Relaxed structures: SnSSe

Sheets with different numbers of (0001) layers were taken from layered SnSSe, stacked as in the bulk. Each sheet stands free in vacuum, and its atoms and in-plane lattice relaxed.

A sheet of SnSSe (P3m1), 1 layer, relaxed in LDA (GPAW):
3
Lattice="3.6881 0 0 -1.844 3.194 0 0 0 16.0843" pbc="T T F"
Se 1.844 1.065 6.52
Sn 0 2.129 8.117
S 0 0 9.563

A sheet of SnSSe (P3m1), 2 layers, relaxed in LDA (GPAW):
6
Lattice="3.7001 0 0 -1.8501 3.2044 0 0 0 22.0676" pbc="T T F"
Se 1.85 1.068 6.628
Sn 0 2.136 8.221
S 0 0 9.671
Se 1.85 1.068 12.397
Sn 0 2.136 13.995
S 0 0 15.437

A sheet of SnSSe (P3m1), 3 layers, relaxed in LDA (GPAW):
9
Lattice="3.7028 0 0 -1.8514 3.2067 0 0 0 28.051" pbc="T T F"
Se 1.851 1.069 6.714
Sn 0 2.138 8.306
S 0 0 9.755
Se 1.851 1.069 12.503
Sn 0 2.138 14.1
S 0 0 15.549
Se 1.851 1.069 18.295
Sn 0 2.138 19.892
S 0 0 21.333
